Relaxed structures: Hf2ZrNb2N5

Biaxial strain was applied to Hf2ZrNb2N5 in the (0001) plane. Positive strain is tensile. Indices refer to the conventional cell of the ordered crystal (R-3m). The atoms and the rest of the lattice relaxed, so that the only stress is the imposed one.

Hf2ZrNb2N5 (R-3m), -2% biaxial strain in the (0001) plane, relaxed in PBE (VASP):
{"group": "R-3m", "cell": {"a": 3.111, "c": 39.893}, "sites": [["Hf", "6c", 0, 0, 0.0982], ["N", "3a", 0, 0, 0], ["N", "6c", 0, 0, 0.2028], ["N", "6c", 0, 0, 0.399], ["Nb", "6c", 0, 0, 0.3006], ["Zr", "3b", 0, 0, 0.5]]}

Hf2ZrNb2N5 (R-3m), -1% biaxial strain in the (0001) plane, relaxed in PBE (VASP):
{"group": "R-3m", "cell": {"a": 3.143, "c": 39.543}, "sites": [["Hf", "6c", 0, 0, 0.0982], ["N", "3a", 0, 0, 0], ["N", "6c", 0, 0, 0.2028], ["N", "6c", 0, 0, 0.3989], ["Nb", "6c", 0, 0, 0.3006], ["Zr", "3b", 0, 0, 0.5]]}

Hf2ZrNb2N5 (R-3m), +1% biaxial strain in the (0001) plane, relaxed in PBE (VASP):
{"group": "R-3m", "cell": {"a": 3.207, "c": 38.791}, "sites": [["Hf", "6c", 0, 0, 0.0981], ["N", "3a", 0, 0, 0], ["N", "6c", 0, 0, 0.2027], ["N", "6c", 0, 0, 0.3985], ["Nb", "6c", 0, 0, 0.301], ["Zr", "3b", 0, 0, 0.5]]}

Hf2ZrNb2N5 (R-3m), +2% biaxial strain in the (0001) plane, relaxed in PBE (VASP):
{"group": "R-3m", "cell": {"a": 3.238, "c": 38.317}, "sites": [["Hf", "6c", 0, 0, 0.098], ["N", "3a", 0, 0, 0], ["N", "6c", 0, 0, 0.2028], ["N", "6c", 0, 0, 0.3981], ["Nb", "6c", 0, 0, 0.3019], ["Zr", "3b", 0, 0, 0.5]]}

Hf2ZrNb2N5 (R-3m), +2% biaxial strain in the (0001) plane, other dimensions held, relaxed in PBE (VASP):
{"group": "R-3m", "cell": {"a": 3.238, "c": 39.188}, "sites": [["Hf", "6c", 0, 0, 0.098], ["N", "3a", 0, 0, 0], ["N", "6c", 0, 0, 0.2029], ["N", "6c", 0, 0, 0.3986], ["Nb", "6c", 0, 0, 0.3011], ["Zr", "3b", 0, 0, 0.5]]}
